Monoclinic Y2In3GaN6 from first principles

This crystal was derived from Y2Sc3AlN6 (Cm; itself made from ScN by substitution) by replacing Sc by In, then replacing Al by Ga.

We optimised the atoms and lattice with plane-wave r2SCAN in VASP, keeping the symmetry. We then ran the hybrid HSE03 (VASP) on the result. For comparison we relaxed it with PBEsol (VASP).

Computing times, on virtual CPUs of a shared Intel Xeon server
Method | k-points | One run
r2SCAN (VASP) | 8×4×8 | 3.5 min on 6 CPUs
PBEsol (VASP) | 8×4×8 | 5.2 min on 2 CPUs
mBJ (VASP) | 8×4×8 | 5.8 min on 4 CPUs
HSE03 (VASP) | 5×2×5 | 21 min on 16 CPUs
One run is the wall time to compute the 12-atom cell from scratch, at fixed geometry with those k-points, plus any analysis of its bands, orbitals and charges, which differs between methods.

An atom moved by 0.8 Å as the cell relaxed, so its bonds may not be those that it was built with. The cell's proportions changed by 87% as it relaxed.

The crystal is monoclinic (Cm). Its primitive cell in POSCAR format:
Y2In3GaN6
1.0
0 3.5517 0
-2.2602 0 9.6138
5.7833 -1.7758 -1.1716
N Ga In Y
6 1 3 2
Direct
0.1703 0.5202 0.3405
0.1732 0.05 0.3463
0.836 0.8537 0.6721
0.501 0.6841 0.002
0.8406 0.3372 0.6813
0.48 0.1847 0.96
0.3343 0.23 0.6686
0.9934 0.0669 0.9869
0.9999 0.5538 0.9997
0.3353 0.7266 0.6705
0.6673 0.3847 0.3346
0.6687 0.9081 0.3374

Property | r2SCAN | HSE03 | PBEsol
Band gap (eV) | 1.18 | 1.63 | 0.82
Formation energy (eV/atom) | −0.693 | n/a | −0.587
Volume per atom (Å³) | 15.67 | n/a | 15.46
Harmonic-mean electron mass (m_e) | 0.239 | n/a | 0.223
Harmonic-mean hole mass (m_e) | 1.51 | n/a | 1.48

In r2SCAN the gap is indirect; the valence edge is mainly N p.

At 0 K, the machine-learned potential PET-MAD-S 1.6 finds no imaginary vibration in a supercell of 48 atoms.